Relaxed structures: Na3H2I

Films of Na3H2I were cut with (010) or (100) faces. Each has the bulk's composition, and bare surfaces. Indices refer to the conventional cell of the ordered crystal (Immm). The in-plane lattice was held at the bulk's, and all atoms relaxed.

Na3H2I (Immm), relaxed in PBEsol:
{"group": "Immm", "cell": {"a": 4.284, "b": 4.692, "c": 11.925}, "sites": [["H", "4i", 0, 0, 0.1913], ["I", "2c", 0, 0, 0.5], ["Na", "2a", 0, 0, 0], ["Na", "4j", 0, 0.5, 0.2289]]}

Na3H2I (Immm), relaxed in r2SCAN:
{"group": "Immm", "cell": {"a": 4.291, "b": 4.71, "c": 12.074}, "sites": [["H", "4i", 0, 0, 0.1912], ["I", "2c", 0, 0, 0.5], ["Na", "2a", 0, 0, 0], ["Na", "4j", 0, 0.5, 0.2267]]}

The (010) surface of Na3H2I (Immm), 9.4 Å film, relaxed in HSE06:
24
Lattice="12.1013 0 0 0 4.3127 0 0 0 20.0396" pbc="T T F"
I 0 2.156 6.318
Na 2.659 0 6.492
Na 9.442 0 6.492
H 3.845 2.156 6.526
H 8.257 2.156 6.526
Na 6.051 2.156 6.687
Na 0 0 8.696
H 2.323 0 8.814
H 9.778 0 8.814
Na 3.291 2.156 8.854
Na 8.81 2.156 8.854
I 6.051 0 8.957
I 0 2.156 11.083
Na 2.759 0 11.185
Na 9.342 0 11.185
H 3.728 2.156 11.226
H 8.374 2.156 11.226
Na 6.051 2.156 11.343
Na 0 0 13.353
H 2.206 0 13.513
H 9.895 0 13.513
Na 3.391 2.156 13.548
Na 8.71 2.156 13.548
I 6.051 0 13.722

The (010) surface of Na3H2I (Immm), 9.4 Å film, relaxed in PBEsol:
24
Lattice="11.9256 0 0 0 4.2836 0 0 0 20.0396" pbc="T T F"
I 0 2.142 6.362
Na 2.612 0 6.497
Na 9.314 0 6.497
H 3.772 2.142 6.528
H 8.153 2.142 6.528
Na 5.963 2.142 6.679
Na 0 0 8.725
H 2.289 0 8.822
H 9.636 0 8.822
Na 3.231 2.142 8.855
Na 8.694 2.142 8.855
I 5.963 0 8.95
I 0 2.142 11.089
Na 2.731 0 11.185
Na 9.194 0 11.185
H 3.673 2.142 11.217
H 8.252 2.142 11.217
Na 5.963 2.142 11.315
Na 0 0 13.361
H 2.19 0 13.511
H 9.735 0 13.511
Na 3.351 2.142 13.543
Na 8.575 2.142 13.543
I 5.963 0 13.678

The (010) surface of Na3H2I (Immm), 9.4 Å film, relaxed in r2SCAN:
24
Lattice="12.0714 0 0 0 4.2927 0 0 0 20.0396" pbc="T T F"
I 0 2.146 6.334
Na 2.63 0 6.486
Na 9.441 0 6.486
H 3.829 2.146 6.522
H 8.242 2.146 6.522
Na 6.036 2.146 6.677
Na 0 0 8.71
H 2.317 0 8.815
H 9.755 0 8.815
Na 3.299 2.146 8.854
Na 8.772 2.146 8.854
I 6.036 0 8.954
I 0 2.146 11.086
Na 2.736 0 11.185
Na 9.335 0 11.185
H 3.719 2.146 11.225
H 8.352 2.146 11.225
Na 6.036 2.146 11.329
Na 0 0 13.363
H 2.206 0 13.518
H 9.865 0 13.518
Na 3.405 2.146 13.553
Na 8.666 2.146 13.553
I 6.036 0 13.706

The (100) surface of Na3H2I (Immm), 8.6 Å film, relaxed in HSE06:
24
Lattice="12.1013 0 0 0 4.713 0 0 0 19.4241" pbc="T T F"
I 0 2.357 6.368
Na 2.923 0 6.462
Na 9.178 0 6.462
H 3.833 2.357 6.473
H 8.268 2.357 6.473
Na 6.051 2.357 6.713
Na 0 0 8.525
H 2.306 0 8.632
H 9.796 0 8.632
Na 2.781 2.357 8.631
Na 9.321 2.357 8.631
I 6.051 0 8.682
I 0 2.357 10.743
Na 3.27 0 10.793
Na 8.831 0 10.793
H 3.745 2.357 10.792
H 8.356 2.357 10.792
Na 6.051 2.357 10.899
Na 0 0 12.712
H 2.218 0 12.952
H 9.884 0 12.952
Na 3.127 2.357 12.963
Na 8.974 2.357 12.963
I 6.051 0 13.056

The (100) surface of Na3H2I (Immm), 8.6 Å film, relaxed in PBEsol:
24
Lattice="11.9256 0 0 0 4.6922 0 0 0 19.4241" pbc="T T F"
I 0 2.346 6.424
Na 2.844 0 6.463
Na 9.081 0 6.463
H 3.755 2.346 6.468
H 8.171 2.346 6.468
Na 5.963 2.346 6.69
Na 0 0 8.577
H 2.274 0 8.645
H 9.652 0 8.645
Na 2.754 2.346 8.633
Na 9.172 2.346 8.633
I 5.963 0 8.664
Na 3.209 0 10.792
Na 8.717 0 10.792
I 0 2.346 10.76
H 3.689 2.346 10.779
Na 5.963 2.346 10.847
H 8.236 2.346 10.779
Na 0 0 12.734
H 2.208 0 12.956
I 5.963 0 13
H 9.718 0 12.956
Na 3.119 2.346 12.961
Na 8.807 2.346 12.961

The (100) surface of Na3H2I (Immm), 8.6 Å film, relaxed in r2SCAN:
24
Lattice="12.0714 0 0 0 4.7083 0 0 0 19.4241" pbc="T T F"
I 0 2.354 6.39
Na 2.887 0 6.455
Na 9.184 0 6.455
H 3.814 2.354 6.473
H 8.257 2.354 6.473
Na 6.036 2.354 6.711
Na 0 0 8.556
H 2.296 0 8.638
H 9.775 0 8.638
Na 2.763 2.354 8.636
Na 9.308 2.354 8.636
I 6.036 0 8.677
I 0 2.354 10.747
Na 3.273 0 10.789
Na 8.799 0 10.789
H 3.739 2.354 10.786
H 8.332 2.354 10.786
Na 6.036 2.354 10.868
Na 0 0 12.713
H 2.221 0 12.951
I 6.036 0 13.034
H 9.85 0 12.951
Na 3.148 2.354 12.969
Na 8.923 2.354 12.969
